Relaxed structures: AlCu

A uniaxial stress strained AlCu along [0001]. Positive strain is tensile. Indices refer to the conventional cell of the ordered crystal (R-3m). On the cubic axes of the simpler crystal in which Al and Cu aren't told apart, [0001] is of the type <111>. The atoms and the rest of the lattice relaxed, so that the only stress is the imposed one.

AlCu (R-3m), +0.5% uniaxial strain along [0001], relaxed in PBE (VASP):
{"group": "R-3m", "cell": {"a": 2.778, "c": 12.437}, "sites": [["Al", "3a", 0, 0, 0], ["Cu", "3b", 0, 0, 0.5]]}

AlCu (R-3m), +1% uniaxial strain along [0001], relaxed in PBE (VASP):
{"group": "R-3m", "cell": {"a": 2.774, "c": 12.499}, "sites": [["Al", "3a", 0, 0, 0], ["Cu", "3b", 0, 0, 0.5]]}

AlCu (R-3m), +1.5% uniaxial strain along [0001], relaxed in PBE (VASP):
{"group": "R-3m", "cell": {"a": 2.771, "c": 12.561}, "sites": [["Al", "3a", 0, 0, 0], ["Cu", "3b", 0, 0, 0.5]]}

AlCu (R-3m), +1.5% uniaxial strain along [0001], other dimensions held, relaxed in PBE (VASP):
{"group": "R-3m", "cell": {"a": 2.781, "c": 12.561}, "sites": [["Al", "3a", 0, 0, 0], ["Cu", "3b", 0, 0, 0.5]]}
